Relaxed structures from a DFT study of GaAs (F-43m) with C on 3.12% of the Ga sites (6.9×10²⁰ cm⁻³); periodic array of neutral dopants, at the undoped r2SCAN lattice

They can include metastable forms, forms that only their symmetry keeps from distorting, and reference structures, such as a clean host or a free molecule. Many lattices were held, and may come from another functional.

A doped cell (32 As, 1 C and 31 Ga atoms), relaxed in r2SCAN on the undoped crystal's lattice:
64
Lattice="11.336 0 0 0 11.336 0 0 0 11.336" pbc="T T T"
C 0 0 0
Ga 5.668 0 0
Ga 8.559 2.777 0.015
Ga 0 5.668 0
Ga 5.668 5.668 0
Ga 2.777 8.559 0.015
As 1.246 1.246 1.246
As 10.09 10.09 1.246
As 7.082 1.418 1.418
As 4.221 4.221 1.406
As 9.918 4.254 1.418
As 1.418 7.082 1.418
As 7.115 7.115 1.406
As 4.254 9.918 1.418
Ga 8.559 0.015 2.777
Ga 5.657 2.836 2.836
Ga 11.321 2.777 2.777
Ga 2.836 5.657 2.836
Ga 8.5 5.679 2.836
Ga 5.679 8.5 2.836
Ga 0.015 8.559 2.777
Ga 2.777 11.321 2.777
As 4.221 1.406 4.221
As 1.406 4.221 4.221
As 9.929 7.115 4.221
As 7.115 9.929 4.221
As 9.918 1.418 4.254
As 7.085 4.251 4.251
As 4.251 7.085 4.251
As 1.418 9.918 4.254
Ga 0 0 5.668
Ga 5.668 0 5.668
Ga 2.836 2.836 5.657
Ga 8.5 2.836 5.679
Ga 0 5.668 5.668
Ga 5.668 5.668 5.668
Ga 2.836 8.5 5.679
Ga 8.5 8.5 5.657
As 1.418 1.418 7.082
As 7.115 1.406 7.115
As 9.929 4.221 7.115
As 4.251 4.251 7.085
As 1.406 7.115 7.115
As 7.085 7.085 7.085
As 4.221 9.929 7.115
As 9.918 9.918 7.082
Ga 5.679 2.836 8.5
Ga 2.836 5.679 8.5
Ga 8.5 5.657 8.5
Ga 5.657 8.5 8.5
Ga 2.777 0.015 8.559
Ga 0.015 2.777 8.559
Ga 11.321 8.559 8.559
Ga 8.559 11.321 8.559
As 4.254 1.418 9.918
As 7.115 4.221 9.929
As 1.418 4.254 9.918
As 4.221 7.115 9.929
As 9.918 7.082 9.918
As 7.082 9.918 9.918
As 10.09 1.246 10.09
As 1.246 10.09 10.09
Ga 2.777 2.777 11.321
Ga 8.559 8.559 11.321
